Relaxed structures: CrSi2

In CrSi2, every Cr atom was replaced by V or Nb. Each began in the structure of CrSi2, and the atoms and the lattice relaxed within its symmetry.

CrSi2 (P6422), relaxed in LDA (ABINIT):
{"group": "P6_422", "cell": {"a": 4.334, "c": 6.266}, "sites": [["Cr", "3c", 0, 0.5, "1/3"], ["Si", "6i", 0.1665, 0.3331, 0]]}

VSi2 (P6422), relaxed in PBEsol (VASP):
{"group": "P6_422", "cell": {"a": 4.526, "c": 6.318}, "sites": [["Si", "6i", 0.1632, 0.3264, 0], ["V", "3c", 0, 0.5, "1/3"]]}

NbSi2 (P6422), relaxed in PBEsol (VASP):
{"group": "P6_422", "cell": {"a": 4.77, "c": 6.568}, "sites": [["Nb", "3c", 0, 0.5, "1/3"], ["Si", "6i", 0.1596, 0.3192, 0]]}

NbSi2 (P6422), relaxed in LDA (ABINIT):
{"group": "P6_422", "cell": {"a": 4.744, "c": 6.531}, "sites": [["Nb", "3c", 0, 0.5, "1/3"], ["Si", "6i", 0.1597, 0.3193, 0]]}

NbSi2 (P6422), held on the lattice of CrSi2, relaxed in PBEsol (VASP):
{"group": "P6_422", "cell": {"a": 4.367, "c": 6.316}, "sites": [["Nb", "3c", 0, 0.5, "1/3"], ["Si", "6i", 0.1617, 0.3234, 0]]}

NbSi2 (P6422), held on the lattice of CrSi2, relaxed in LDA (ABINIT):
{"group": "P6_422", "cell": {"a": 4.333, "c": 6.267}, "sites": [["Nb", "3c", 0, 0.5, "1/3"], ["Si", "6i", 0.1616, 0.3232, 0]]}

NbSi2 (P6422), held on the lattice of CrSi2, relaxed in PBE (SIESTA):
{"group": "P6_422", "cell": {"a": 4.415, "c": 6.371}, "sites": [["Nb", "3c", 0, 0.5, "1/3"], ["Si", "6i", 0.1614, 0.3228, 0]]}
